Crystal record: Ta2W2Nb (I4mm)

Ta2W2Nb was derived from Ta2W2Mo (I4mm; itself made from W by substitution) by replacing Mo by Nb.

How was it computed?
The geometry is from r2SCAN (our DFT code, 500 eV cutoff) under symmetry constraints. Values from the hybrid HSE06 (our DFT code) follow a separate relaxation.

Computing times, on virtual CPUs of a shared AMD EPYC server
Method | k-points | One run
r2SCAN (our DFT code) | 11×11×11 | 86 s on 1 CPU
r2SCAN+rVV10 (VASP) | 11×11×11 | not given
TM (VASP) | 11×11×11 | not given
HSE12s (our DFT code) | 9×9×9 | 63 s on 8 CPUs
HSE06 (our DFT code) | 9×9×9 | 64 s on 8 CPUs
PBEsol+DMFT (w2dynamics) | 12×12×12 | not given
One run is the wall time to compute the 5-atom cell from scratch, at fixed geometry with those k-points, plus any analysis of its bands, orbitals and charges, which differs between methods. DMFT's k-points and times are for primitive cells, which can have fewer atoms, and one run covers its bands and all the iterations of its loop.

The plasma energy is the unscreened one, from the bands' slopes on the Fermi surface, which was sampled on a fine grid of its own, and not on the k-mesh. It is not the plasmon's energy, which is shifted by transitions between bands. Among metals that have been measured, Drude fits to optical data mostly come within 10% of such values for simple and noble metals. They are up to about 40% lower for transition metals and their compounds, and lower still for strongly correlated ones. The mean over directions is a root mean square. Spin-orbit coupling can matter with Ta and W: in tests on metals with 5d elements, it lowered the plasma energy by 5% typically and 17% at most. The resistivity is only the part that phonons cause in a perfect, ordered crystal, by the Boltzmann equation with harmonic phonons and no thermal expansion. In tests, half of 74 compounds measured 1.1 to 2 times r2SCAN's value, or 1.2 to 2.1 times PBEsol's, in part from their defects. A quarter measured more, carbides often several times as much, and a few about a third less than was computed. Spin-orbit coupling is left out, and can matter with Ta or W: in tests with Ta, W, Re, Ir and Pt, leaving it out put the resistivity 4 to 36% low. The mean over directions is the inverse of the mean conductivity, and is near a polycrystal's value. HSE06 tends to make a metal's bands too wide and its moments too large, so a GGA is often nearer to measurement.

Where are the atoms?
Tetragonal, I4mm (No. 107), with a = 3.238 Å, c = 16.246 Å
Nb 2a (0, 0, 0.3963)
Ta 2a (0, 0, 0.0035), 2a (0, 0, 0.1998)
W 2a (0, 0, 0.6002), 2a (0, 0, 0.8001)

What does the calculation predict?
Formation energy (eV/atom): r2SCAN gives −0.072, HSE06 gives −0.068
Volume per atom (Å³): r2SCAN gives 17.03, HSE06 gives 17.00
Resistivity from phonons at 300 K (mean over directions), in μΩ cm: r2SCAN gives 10.4
Drude plasma energy (mean over directions), in eV: r2SCAN gives 7.19

It has no band gap in r2SCAN, and the states at the Fermi level are mainly W d and Ta d. It has none in HSE12s or HSE06 either. Dynamical mean-field theory (PBEsol+DMFT in w2dynamics; U = 3 eV and J = 0.48 eV on Nb d) describes the paramagnet at 600 K. Such results depend on U and J. The paramagnet is a Fermi liquid. It has a mass enhancement of 1.0 and no large unscreened d moment.

What is known of its stability?
At 0 K, r2SCAN finds no imaginary vibration in a supercell of 320 atoms.